Relaxed structures: Zr3CN2

One point defect at a time was put into Zr3CN2: C vacancy; N vacancy; C-on-N antisite. The perfect cell has 24 atoms. Its lattice was held, and the atoms relaxed.

A neutral C vacancy in Zr3CN2 (P-3m1), 24-atom cell, relaxed in PBEsol (VASP):
{"group": "P-3m1", "cell": {"a": 6.509, "c": 7.943}, "sites": [["C", "3e", 0, 0.5, 0], ["N", "2d", "1/3", "2/3", 0.6663], ["N", "6i", 0.1662, 0.3324, 0.3388], ["Zr", "1b", 0, 0, 0.5], ["Zr", "2d", "1/3", "2/3", 0.1635], ["Zr", "3f", 0, 0.5, 0.5], ["Zr", "6i", 0.171, 0.342, 0.829]]}

A neutral N vacancy in Zr3CN2 (P-3m1), 24-atom cell, relaxed in PBEsol (VASP):
{"group": "P3m1", "cell": {"a": 6.509, "c": 7.943}, "sites": [["C", "1c", "2/3", "1/3", 0.9975], ["C", "3d", 0.1661, 0.3321, 0.9998], ["N", "1b", "1/3", "2/3", 0.3382], ["N", "3d", 0.3327, 0.1663, 0.3387], ["N", "3d", 0.5004, 0.0007, 0.6622], ["Zr", "1a", 0, 0, 0.1635], ["Zr", "1b", "1/3", "2/3", 0.833], ["Zr", "1c", "2/3", "1/3", 0.5029], ["Zr", "3d", 0.0007, 0.5004, 0.1672], ["Zr", "3d", 0.1712, 0.3424, 0.4961], ["Zr", "3d", 0.3416, 0.1708, 0.8372]]}

A neutral C-on-N antisite in Zr3CN2 (P-3m1), 24-atom cell, relaxed in PBEsol (VASP):
{"group": "P3m1", "cell": {"a": 6.509, "c": 7.943}, "sites": [["C", "1a", 0, 0, 0.662], ["C", "1c", "2/3", "1/3", 0.0022], ["C", "3d", 0.167, 0.3341, 0.0009], ["N", "1b", "1/3", "2/3", 0.3363], ["N", "3d", 0.0001, 0.5001, 0.6612], ["N", "3d", 0.3344, 0.1672, 0.3378], ["Zr", "1a", 0, 0, 0.1654], ["Zr", "1b", "1/3", "2/3", 0.8348], ["Zr", "1c", "2/3", "1/3", 0.5001], ["Zr", "3d", 0.0001, 0.5, 0.1652], ["Zr", "3d", 0.1659, 0.3318, 0.5008], ["Zr", "3d", 0.3332, 0.1666, 0.8339]]}
